Crystal record: Ca2NiAu3Ga4 (P-4m2)

The starting structure is a calculated one from the Alexandria database (agm004530840).

Method
r2SCAN: meta-GGA DFT (our DFT code), gave the structure
HSE06: hybrid DFT (our DFT code), relaxed for itself
PBEsol: plane-wave DFT (our DFT code), relaxed for itself
MACE-MPA-0: machine-learned potential, relaxed for itself

Computing times, on virtual CPUs of a shared AMD EPYC server
Method | k-points | One run
r2SCAN (our DFT code) | 8×8×3 | 88 s on 1 CPU
r2SCAN (GPAW) | 8×8×3 | not given
PBEsol (our DFT code) | 8×8×3 | 57 s on 1 CPU
TASK (VASP) | 8×8×3 | not given
r2SCAN+rVV10 (our DFT code) | 8×8×3 | 57 s on 1 CPU
HSE06 (our DFT code) | 8×8×3 | 97 s on 8 CPUs
HISS (our DFT code) | 8×8×3 | 76 s on 8 CPUs
MACE-MPA-0 | n/a | under 1 s on 1 CPU
PBEsol+DMFT (w2dynamics) | 8×8×4 | not given
One run is the wall time to compute the 10-atom cell from scratch, at fixed geometry with those k-points, plus any analysis of its bands, orbitals and charges, which differs between methods. DMFT's k-points and times are for primitive cells, which can have fewer atoms, and one run covers its bands and all the iterations of its loop.

The properties listed below are for a state with no moment on Ni. HSE06 tends to make a metal's bands too wide and its moments too large, so a GGA is often nearer to measurement. The density of states is a broadened average over interpolated bands, and can be 20% or more from the value at the Fermi level itself.

Properties
Property | r2SCAN | HSE06 | PBEsol | MACE-MPA-0
Formation energy (eV/atom) | −0.561 | −0.519 | −0.543 | −0.532
Volume per atom (Å³) | 19.25 | 19.57 | 18.92 | 20.07
Bulk modulus (GPa) | n/a | n/a | 86 | n/a
Density of states at E_F (states/eV per atom) | 0.43 | 0.36 | 0.46 | n/a
Highest phonon at Γ (cm⁻¹) | n/a | n/a | 226 | 204

It has no band gap in r2SCAN. It has none in HSE06 or HISS either. Dynamical mean-field theory (PBEsol+DMFT in w2dynamics; U = 8.5 eV and J = 0.93 eV on Ni d) describes the paramagnet at 600 K. Such results depend on U and J. The paramagnet is a Fermi liquid. It has a mass enhancement of 1.1 and no large unscreened d moment.

Stability
At 0 K, PBEsol finds no imaginary vibration at the zone centre, though MACE-MPA-0 finds it unstable against strain.

Structure
{"space_group": "P-4m2 (No. 115)", "abc_angstrom": [4.215, 4.215, 10.839], "angles": [90, 90, 90], "sites": [["Ca", "2g", 0, 0.5, 0.2429], ["Ni", "1a", 0, 0, 0], ["Ga", "1c", 0.5, 0.5, 0.5], ["Ga", "1d", 0, 0, 0.5], ["Ga", "2g", 0.5, 0, 0.1225], ["Au", "1b", 0.5, 0.5, 0], ["Au", "2g", 0.5, 0, 0.3567]]}